Relaxed structures: Sn2F3Br

In Sn2F3Br, every F atom was replaced by H or Cl. Each began in the structure of Sn2F3Br, and the atoms and the lattice relaxed within its symmetry.

Sn2F3Br (Cmcm), relaxed in r2SCAN+rVV10 (our DFT code):
{"group": "Cmcm", "cell": {"a": 4.205, "b": 13.621, "c": 8.642}, "sites": [["Br", "4c", 0, 0.4945, 0.25], ["F", "4c", 0, 0.206, 0.75], ["F", "8f", 0, 0.2923, 0.0412], ["Sn", "8f", 0, 0.1358, 0.5314]]}

Sn2F3Br (Cmcm), relaxed in rVV10 (our DFT code):
{"group": "Cmcm", "cell": {"a": 4.287, "b": 13.632, "c": 8.814}, "sites": [["Br", "4c", 0, 0.4934, 0.75], ["F", "4c", 0, 0.2054, 0.75], ["F", "8f", 0, 0.2942, 0.0428], ["Sn", "8f", 0, 0.1344, 0.5308]]}

Sn2F3Br (Cmcm), relaxed in LDA (SIESTA):
{"group": "Cmcm", "cell": {"a": 4.163, "b": 13.178, "c": 8.477}, "sites": [["Br", "4c", 0, 0.4952, 0.75], ["F", "4c", 0, 0.2093, 0.75], ["F", "8f", 0, 0.2944, 0.0458], ["Sn", "8f", 0, 0.1315, 0.5291]]}

Sn2H3Br (Cmcm), unstable to distortion according to a learned potential, relaxed in rVV10 (our DFT code):
{"group": "Cmcm", "cell": {"a": 4.117, "b": 13.092, "c": 8.409}, "sites": [["Br", "4c", 0, 0.4891, 0.75], ["H", "4c", 0, 0.1998, 0.75], ["H", "8f", 0, 0.2921, 0.0418], ["Sn", "8f", 0, 0.1408, 0.5317]]}

Sn2H3Br (Cmcm), unstable to distortion according to a learned potential, relaxed in LDA (SIESTA):
{"group": "Cmcm", "cell": {"a": 4.013, "b": 12.483, "c": 8.211}, "sites": [["Br", "4c", 0, 0.4876, 0.75], ["H", "4c", 0, 0.2026, 0.75], ["H", "8f", 0, 0.2948, 0.0447], ["Sn", "8f", 0, 0.1373, 0.5314]]}

Sn2Cl3Br (Cmcm), unstable to distortion according to a learned potential, relaxed in rVV10 (our DFT code):
{"group": "Cmcm", "cell": {"a": 4.416, "b": 12.651, "c": 14.435}, "sites": [["Br", "4c", 0, 0.4267, 0.25], ["Cl", "4c", 0, 0.3021, 0.75], ["Cl", "8f", 0, 0.3573, 0.5226], ["Sn", "8f", 0, 0.1608, 0.6121]]}

Sn2Cl3Br (Cmcm), unstable to distortion according to a learned potential, relaxed in LDA (SIESTA):
{"group": "Cmcm", "cell": {"a": 4.308, "b": 12.173, "c": 13.989}, "sites": [["Br", "4c", 0, 0.4291, 0.25], ["Cl", "4c", 0, 0.3012, 0.75], ["Cl", "8f", 0, 0.3578, 0.5239], ["Sn", "8f", 0, 0.1552, 0.6116]]}
